Orthorhombic NaMnTiO4 from first principles

The starting structure is that of NaFeTiO4 (Pnma), with Fe replaced by Mn.

Method
VASP relaxed the atoms and the lattice in PBE+U, with PBE PAW potentials (O, Na_pv, Ti_pv, Mn_pv), a 520 eV cutoff, Gaussian smearing of 0.05 eV, U = 3.9 eV on Mn d and 3×8×2 k-points along the computed cell's own vectors. r2SCAN was run once at that geometry, with no U, from the same starting spins. The spins are collinear and spin–orbit coupling is left out, so no moment has an orbital part. An atom's moment is the part within a sphere round it, so the atoms' moments needn't add up to the cell's. In a test, such moments on V to Ni lay typically 0.2 to 0.4 μB from measured ordered moments. In a test, a search of spin orders like the one below ended with antiparallel spins for three in four known antiferromagnets, and with parallel ones for seven in eight ferromagnets.

Computing times, on virtual CPUs of a shared server
Method | k-points | Work | Runs | Total CPU time
PBE+U (VASP) | 3×8×2 | 1 cell of 28 atoms, relaxed | 6 | 4.3 h
r2SCAN (VASP) | 3×8×2 | 1 cell of 28 atoms, fixed geometry | 1 | 67 min
A total includes any relaxation, mostly from another method's geometry, and further runs for band edges, spin states, other properties or references, whose cells and meshes can differ.

A machine-learned potential finds that the relaxed structure, once disturbed, distorts and gains about 14 meV per atom or more. The PBE+U formation energy is against the pure elements, each relaxed by the same method but with no U on Mn. It includes the fitted corrections of Wang et al. (2021) that the Materials Project uses: −0.687 eV for each O and −1.668 eV for each Mn. In a test on known compounds, such values lay typically 0.05 eV per atom from measured enthalpies, and over 0.18 in one case of ten. It doesn't show whether the crystal is stable against other compounds.

Results
Net spin moment of the 28-atom cell: PBE+U gives 0.00 μB, r2SCAN gives 0.00 μB
Formation energy: PBE+U gives −2.650 eV/atom
Volume: PBE+U gives 11.35 Å³ per atom

In PBE+U the state given has antiparallel spins that cancel, and a gap at the computed k-points. Its spins started with sizes of 5 μB on Mn. The crystal was first relaxed from a start with parallel spins, and two other patterns of signs were then tried at that geometry. The lower lay 11 meV per atom of Mn below the first state, so it was relaxed in its turn and is the one given. The first had parallel spins, with a net moment of 16.00 μB for this cell. An order that wasn't tried may lie lower. The relaxation kept the symmetry of the atoms and their starting spins. Any distortions of under 0.02 Å were then averaged out.

Structure
The crystal is orthorhombic (Pnma). Its 28-atom cell in fractional coordinates:
a, b, c = 9.168, 3.042, 11.395 Å; α, β, γ = 90°, 90°, 90°
O 0.6231 0.75 0.3052
O 0.3853 0.75 0.9067
O 0.6196 0.25 0.5319
O 0.1147 0.25 0.4067
O 0.3529 0.25 0.2749
O 0.6471 0.75 0.7251
O 0.1231 0.75 0.1948
O 0.8769 0.25 0.8052
O 0.8804 0.75 0.0319
O 0.3769 0.25 0.6948
O 0.1196 0.25 0.9681
O 0.6147 0.25 0.0933
O 0.3804 0.75 0.4681
O 0.8529 0.25 0.2251
O 0.8853 0.75 0.5933
O 0.1471 0.75 0.7749
Na 0.8787 0.75 0.39
Na 0.6213 0.25 0.89
Na 0.1213 0.25 0.61
Na 0.3787 0.75 0.11
Ti 0.2145 0.75 0.3391
Ti 0.2855 0.25 0.8391
Ti 0.7855 0.25 0.6609
Ti 0.7145 0.75 0.1609
Mn 0.4939 0.75 0.613
Mn 0.0061 0.25 0.113
Mn 0.9939 0.75 0.887
Mn 0.5061 0.25 0.387

Spin moments in μB, in the same order of atoms:
PBE+U: −0.01 0.00 0.03 0.00 0.05 −0.05 0.01 −0.01 0.03 0.01 −0.03 0.00 −0.03 −0.05 0.00 0.05 0.00 0.00 0.00 0.00 0.05 0.05 −0.05 −0.05 3.84 3.84 −3.84 −3.84
r2SCAN: −0.03 −0.01 0.04 −0.01 0.03 −0.03 0.03 −0.03 0.04 0.03 −0.04 0.01 −0.04 −0.03 0.01 0.03 0.00 0.00 0.00 0.00 0.07 0.07 −0.07 −0.07 3.69 3.69 −3.69 −3.69